Relaxed structures: Ca3NiMnO6

In Ca3NiMnO6, every Mn atom was replaced by Ti or V. Each began in the structure of Ca3NiMnO6, and the atoms and the lattice relaxed within its symmetry.

Ca3NiTiO6 (R-3c), spin-polarized, relaxed in r2SCAN (VASP):
{"group": "R-3c", "cell": {"a": 9.276, "c": 10.577}, "sites": [["Ca", "18e", 0, 0.3583, 0.75], ["Ni", "6a", 0, 0, 0.25], ["O", "36f", 0.0309, 0.1823, 0.8894], ["Ti", "6b", 0, 0, 0]]}

Ca3NiVO6 (R-3c), spin-polarized, relaxed in PBEsol (VASP) (doubtful):
{"group": "R-3c", "cell": {"a": 9.083, "c": 10.525}, "sites": [["Ca", "18e", 0, 0.3601, 0.75], ["Ni", "6a", 0, 0, 0.25], ["O", "36f", 0.0261, 0.1802, 0.8927], ["V", "6b", 0, 0, 0]]}

Ca3NiTiO6 (R-3c), held on the lattice of Ca3NiMnO6, spin-polarized, relaxed in r2SCAN (VASP):
{"group": "R-3c", "cell": {"a": 9.124, "c": 10.509}, "sites": [["Ca", "18e", 0, 0.3618, 0.75], ["Ni", "6a", 0, 0, 0.25], ["O", "36f", 0.0297, 0.1833, 0.889], ["Ti", "6b", 0, 0, 0]]}

Ca3NiTiO6 (R-3c), held on the lattice of Ca3NiMnO6, spin-polarized, relaxed in PBEsol (VASP):
{"group": "R-3c", "cell": {"a": 9.049, "c": 10.445}, "sites": [["Ca", "18e", 0, 0.3621, 0.75], ["Ni", "6a", 0, 0, 0.25], ["O", "36f", 0.0286, 0.1837, 0.8887], ["Ti", "6b", 0, 0, 0]]}
